Relaxed structures: SnHfSe3

Sheets with different numbers of (001) layers were taken from layered SnHfSe3, stacked as in the bulk. Indices refer to the conventional cell of the ordered crystal (P-1). Each sheet stands free in vacuum, and its atoms and in-plane lattice relaxed.

SnHfSe3 (P21/m), relaxed in rVV10 (our DFT code):
{"group": "P2_1/m", "cell": {"a": 7.497, "b": 3.906, "c": 9.501, "beta": 91.66}, "sites": [["Hf", "2e", 0.0707, 0.25, 0.188], ["Se", "2e", 0.0819, 0.25, 0.6682], ["Se", "2e", 0.2111, 0.75, 0.0133], ["Se", "2e", 0.3669, 0.25, 0.3514], ["Sn", "2e", 0.4489, 0.25, 0.7964]]}

SnHfSe3 (P21/m), relaxed in optB88-vdW (SIESTA):
{"group": "P2_1/m", "cell": {"a": 7.495, "b": 3.906, "c": 9.56, "beta": 91.78}, "sites": [["Hf", "2e", 0.072, 0.25, 0.1875], ["Se", "2e", 0.0792, 0.25, 0.6717], ["Se", "2e", 0.2091, 0.75, 0.0137], ["Se", "2e", 0.3652, 0.25, 0.3489], ["Sn", "2e", 0.4481, 0.25, 0.799]]}

A sheet of SnHfSe3 (P21/m), 1 layer, relaxed in r2SCAN+rVV10 (our DFT code):
10
Lattice="3.8293 0.0026 0 -0.005 7.3794 0 0 0 19.6767" pbc="T T F"
Se 0.954 4.75 6.575
Se 2.871 0.762 6.719
Sn 2.87 3.391 7.969
Hf 0.953 6.935 8.071
Se 2.868 5.857 9.686
Se 0.956 1.525 9.991
Hf 2.872 0.447 11.606
Sn 0.955 3.991 11.707
Se 0.953 6.62 12.957
Se 2.87 2.632 13.101

A sheet of SnHfSe3 (P21/m), 1 layer, relaxed in rVV10 (our DFT code):
10
Lattice="3.9021 0.0026 0 -0.0051 7.4693 0 0 0 19.6767" pbc="T T F"
Se 0.972 4.799 6.503
Se 2.926 0.719 6.66
Sn 2.924 3.403 7.934
Hf 0.971 6.983 8.023
Se 2.923 5.92 9.695
Se 0.974 1.552 9.981
Hf 2.926 0.489 11.654
Sn 0.973 4.069 11.743
Se 0.971 6.753 13.016
Se 2.925 2.673 13.174

A sheet of SnHfSe3 (P21/m), 1 layer, relaxed in optB88-vdW (SIESTA):
10
Lattice="3.9007 0.0027 0 -0.0051 7.4629 0 0 0 19.6767" pbc="T T F"
Se 0.972 4.814 6.507
Se 2.925 0.706 6.68
Sn 2.923 3.399 7.949
Hf 0.97 6.973 8.02
Se 2.922 5.927 9.693
Se 0.974 1.539 9.984
Hf 2.925 0.492 11.656
Sn 0.972 4.066 11.727
Se 0.971 6.76 12.997
Se 2.924 2.651 13.169

A sheet of SnHfSe3 (P21/m), 2 layers, relaxed in r2SCAN+rVV10 (our DFT code):
20
Lattice="3.8302 0.0026 0 -0.005 7.385 0 0 0 29.1837" pbc="T T F"
Se 0.955 4.769 6.584
Se 2.873 0.773 6.729
Sn 2.871 3.406 7.974
Hf 0.953 6.954 8.081
Se 2.869 5.871 9.695
Se 0.957 1.549 9.989
Hf 2.873 0.461 11.6
Sn 0.955 4.012 11.726
Se 0.954 6.649 12.954
Se 2.871 2.643 13.109
Se 0.955 4.455 16.075
Se 2.873 0.449 16.23
Sn 2.871 3.086 17.458
Hf 0.954 6.636 17.584
Se 2.869 5.548 19.194
Se 0.957 1.227 19.488
Hf 2.873 0.143 21.103
Sn 0.956 3.692 21.21
Se 0.954 6.324 22.455
Se 2.872 2.329 22.6

A sheet of SnHfSe3 (P21/m), 2 layers, relaxed in rVV10 (our DFT code):
20
Lattice="3.9036 0.0027 0 -0.0051 7.4817 0 0 0 29.1837" pbc="T T F"
Se 0.973 4.807 6.496
Se 2.928 0.71 6.657
Sn 2.926 3.404 7.92
Hf 0.972 6.991 8.02
Se 2.924 5.916 9.69
Se 0.975 1.559 9.962
Hf 2.928 0.476 11.625
Sn 0.974 4.065 11.755
Se 0.972 6.765 12.99
Se 2.926 2.653 13.169
Se 0.974 4.538 16.014
Se 2.928 0.426 16.193
Sn 2.926 3.126 17.428
Hf 0.972 6.715 17.558
Se 2.925 5.632 19.221
Se 0.976 1.275 19.494
Hf 2.928 0.2 21.164
Sn 0.974 3.787 21.263
Se 0.972 6.481 22.526
Se 2.927 2.384 22.687

A sheet of SnHfSe3 (P21/m), 2 layers, relaxed in optB88-vdW (SIESTA):
20
Lattice="3.9044 0.0027 0 -0.0051 7.4776 0 0 0 29.1837" pbc="T T F"
Se 0.973 4.824 6.481
Se 2.928 0.694 6.656
Sn 2.927 3.402 7.914
Hf 0.972 6.982 7.997
Se 2.925 5.925 9.667
Se 0.976 1.545 9.942
Hf 2.928 0.483 11.607
Sn 0.974 4.068 11.714
Se 0.972 6.779 12.951
Se 2.927 2.637 13.138
Se 0.974 4.549 16.046
Se 2.929 0.408 16.233
Sn 2.927 3.118 17.47
Hf 0.972 6.704 17.576
Se 2.925 5.642 19.242
Se 0.976 1.262 19.517
Hf 2.929 0.204 21.187
Sn 0.974 3.785 21.27
Se 0.972 6.493 22.528
Se 2.927 2.363 22.703
